Computed properties of Na2Ga2SeTe3 (C2)

The starting structure is a calculated one from the Open Quantum Materials Database.

Our DFT code relaxed the cell in r2SCAN, with our DFT code's soft PAW datasets, plane waves to 500 eV, Gaussian smearing of 0.02 eV. A copy was also relaxed with the hybrid HSE06 (VASP), PBEsol (our DFT code) and r2SCAN+D3(BJ)+SOC (our DFT code).

Computing times, on virtual CPUs of a shared AMD EPYC server
Method | k-points | One run
r2SCAN (our DFT code) | 4×4×4 | 63 s on 1 CPU
PBEsol (our DFT code) | 4×4×4 | 51 s on 1 CPU
r2SCAN+D3(BJ)+SOC (our DFT code) | 4×4×4 | 92 s on 2 CPUs
HSE06 (VASP) | 3×3×3 | not given
PBE0+SOC (our DFT code) | 3×3×3 | 3.7 min on 8 CPUs
One run is the wall time to compute the 8-atom cell from scratch, at fixed geometry with those k-points, plus any analysis of its bands, orbitals and charges, which differs between methods. Semilocal runs correct the energies, forces and stresses of HSE06 (VASP) and PBE0+SOC (our DFT code) for a coarse k-mesh, and a single run's time leaves them out.

The HSE06 k-mesh is coarse, which can put its gap about 0.05 eV off.

Property | r2SCAN | HSE06 | PBEsol | r2SCAN+D3(BJ)+SOC
Band gap (eV) | 2.07 | 2.41 | 1.51 | 1.99
Formation energy (eV/atom) | −0.791 | −0.776 | −0.607 | −0.773
Volume per atom (Å³) | 31.79 | 32.16 | 31.08 | 30.86
Mean static permittivity | 9.3 | n/a | 10.6 | n/a
Harmonic-mean electron mass (m_e) | 0.244 | n/a | 0.188 | 0.236
Harmonic-mean hole mass (m_e) | 0.46 | n/a | 0.38 | 0.41
Mean electronic permittivity | 5.85 | n/a | 6.71 | n/a

In r2SCAN the gap is direct; the valence edge is mainly Te p. mBEEF in the program VASP has no result, as its relaxation didn't settle in 14 steps.

At 0 K, r2SCAN finds no imaginary vibration at the zone centre, though PBEsol finds almost no stiffness against one strain.

The crystal is monoclinic (C2). Its primitive cell in fractional coordinates:
a, b, c = 7.058, 7.058, 6.959 Å; α, β, γ = 117.58°, 117.58°, 60.27°
Na 0.1067 0.1064 0.845
Na 0.8936 0.8933 0.155
Ga 0.6492 0.5937 0.38
Ga 0.4063 0.3508 0.62
Se 0.7083 0.2917 0.5
Te 0.3326 0.6674 0
Te 0.5253 0.973 0.7001
Te 0.027 0.4747 0.2999

Na has 1 Se at 2.90 and 3 Te at 3.11 to 3.15 Å; Ga has 1 Se at 2.42 and 3 Te at 2.62 to 2.63 Å.